Relaxed structures: LaNiAs

In LaNiAs, every As atom was replaced by Si or P. Each began in the structure of LaNiAs, and the atoms and the lattice relaxed within its symmetry.

LaNiAs (I41md), relaxed in LDA (VASP):
{"group": "I4_1md", "cell": {"a": 4.066, "c": 14.115}, "sites": [["As", "4a", 0, 0, 0.4166], ["La", "4a", 0, 0, 0.9986], ["Ni", "4a", 0, 0, 0.5846]]}

LaNiAs (I41md), relaxed in OFR2 (VASP):
{"group": "I4_1md", "cell": {"a": 4.106, "c": 14.26}, "sites": [["As", "4a", 0, 0, 0.4165], ["La", "4a", 0, 0, 0.9986], ["Ni", "4a", 0, 0, 0.5847]]}

LaNiSi (I41md), relaxed in OFR2 (VASP):
{"group": "I4_1md", "cell": {"a": 4.155, "c": 13.86}, "sites": [["La", "4a", 0, 0, 0.9966], ["Ni", "4a", 0, 0, 0.5863], ["Si", "4a", 0, 0, 0.4169]]}

LaNiP (I41md), relaxed in PBEsol (our DFT code):
{"group": "I4_1md", "cell": {"a": 4.017, "c": 13.709}, "sites": [["La", "4a", 0, 0, 0.9979], ["Ni", "4a", 0, 0, 0.5857], ["P", "4a", 0, 0, 0.4162]]}

LaNiP (I41md), relaxed in LDA (VASP):
{"group": "I4_1md", "cell": {"a": 3.991, "c": 13.613}, "sites": [["La", "4a", 0, 0, 0.9978], ["Ni", "4a", 0, 0, 0.5857], ["P", "4a", 0, 0, 0.4163]]}

LaNiP (I41md), relaxed in OFR2 (VASP):
{"group": "I4_1md", "cell": {"a": 4.032, "c": 13.774}, "sites": [["La", "4a", 0, 0, 0.9979], ["Ni", "4a", 0, 0, 0.5858], ["P", "4a", 0, 0, 0.4162]]}

LaNiP (I41md), relaxed in HSE06 (our DFT code):
{"group": "I4_1md", "cell": {"a": 4.035, "c": 13.951}, "sites": [["La", "4a", 0, 0, 0.9987], ["Ni", "4a", 0, 0, 0.5851], ["P", "4a", 0, 0, 0.416]]}

LaNiP (I41md), held on the lattice of LaNiAs, relaxed in r2SCAN (our DFT code):
{"group": "I4_1md", "cell": {"a": 4.145, "c": 14.347}, "sites": [["La", "4a", 0, 0, 0.9982], ["Ni", "4a", 0, 0, 0.5859], ["P", "4a", 0, 0, 0.4157]]}

LaNiP (I41md), held on the lattice of LaNiAs, relaxed in PBEsol (our DFT code):
{"group": "I4_1md", "cell": {"a": 4.095, "c": 14.219}, "sites": [["La", "4a", 0, 0, 0.9984], ["Ni", "4a", 0, 0, 0.5854], ["P", "4a", 0, 0, 0.416]]}

LaNiP (I41md), held on the lattice of LaNiAs, relaxed in LDA (VASP):
{"group": "I4_1md", "cell": {"a": 4.066, "c": 14.115}, "sites": [["La", "4a", 0, 0, 0.9984], ["Ni", "4a", 0, 0, 0.5854], ["P", "4a", 0, 0, 0.416]]}

LaNiP (I41md), held on the lattice of LaNiAs, relaxed in OFR2 (VASP):
{"group": "I4_1md", "cell": {"a": 4.106, "c": 14.256}, "sites": [["La", "4a", 0, 0, 0.9983], ["Ni", "4a", 0, 0, 0.5856], ["P", "4a", 0, 0, 0.4159]]}

LaNiP (I41md), held on the lattice of LaNiAs, relaxed in HSE06 (our DFT code):
{"group": "I4_1md", "cell": {"a": 4.121, "c": 14.413}, "sites": [["La", "4a", 0, 0, 0.9989], ["Ni", "4a", 0, 0, 0.5852], ["P", "4a", 0, 0, 0.4157]]}
